Trigonal Co3PdSi4 from first principles

Co3PdSi4 was derived from Co3NiSi4 (R3; itself made from CoSi by substitution) by replacing Ni by Pd.

Method
VASP relaxed the cell in PBE, with PBE PAW potentials (Si, Co, Pd), a 450 eV cutoff, Gaussian smearing of 0.1 eV. A copy was also relaxed with the machine-learned potential SevenNet-l3i5.

Computing times, on virtual CPUs of a shared server
Method | k-points | One run
PBE (VASP) | 8×8×8 | 1.9 min on 1 CPU
SevenNet-l3i5 | n/a | under 1 s on 1 CPU
One run is the wall time to compute the 8-atom cell from scratch, at fixed geometry with those k-points, plus any analysis of its bands, orbitals and charges, which differs between methods.

The density of states is a broadened average over interpolated bands, and can be 20% or more from the value at the Fermi level itself. The properties listed below are for a state with no moment on Co.

Structure
The crystal is trigonal (R3). Its primitive cell in POSCAR format:
Co3PdSi4
1.0
-3.1947 -1.8445 -2.6523
0 3.6889 -2.6523
3.1947 -1.8445 -2.6523
Si Co Pd
4 3 1
Direct
0.8311 0.8311 0.8311
0.6561 0.1595 0.3635
0.3635 0.6561 0.1595
0.1595 0.3635 0.6561
0.3505 0.8523 0.6439
0.6439 0.3505 0.8523
0.8523 0.6439 0.3505
0.1432 0.1432 0.1432

Properties
Property | PBE | SevenNet-l3i5
Formation energy (eV/atom) | −0.494 | −0.529
Volume per atom (Å³) | 11.72 | 11.75
Bulk modulus (GPa) | n/a | 216
Density of states at E_F (states/eV per atom) | 0.43 | n/a

It has no band gap in PBE, and the states at the Fermi level are mainly Co d.

Stability
At 0 K, SevenNet-l3i5 finds no imaginary vibration in a supercell of 64 atoms.